Relaxed structures: ZrNi2

The amount of Ti in ZrNi2 was varied, by putting it in place of one Zr atom in cells of 24 and 12 atoms. In each cell the atoms and the lattice relaxed.

Ti substituting for Zr in ZrNi2 (Fd-3m), 12.5% Ti, relaxed in PBEsol (VASP):
{"group": "P-43m", "cell": {"a": 6.843}, "sites": [["Ni", "4e", 0.3754, 0.3754, 0.6246], ["Ni", "12i", 0.1247, 0.1247, 0.6265], ["Ti", "1a", 0, 0, 0], ["Zr", "3c", 0, 0.5, 0.5], ["Zr", "4e", 0.2416, 0.2416, 0.2416]]}

Ti substituting for Zr in ZrNi2 (Fd-3m), 25% Ti, relaxed in PBEsol (VASP):
{"group": "P-4m2", "cell": {"a": 4.814, "c": 6.821}, "sites": [["Ni", "4j", 0, 0.2484, 0.6267], ["Ni", "4k", 0.2476, 0.5, 0.8758], ["Ti", "1a", 0, 0, 0], ["Zr", "1c", 0.5, 0.5, 0.5], ["Zr", "2g", 0, 0.5, 0.2359]]}
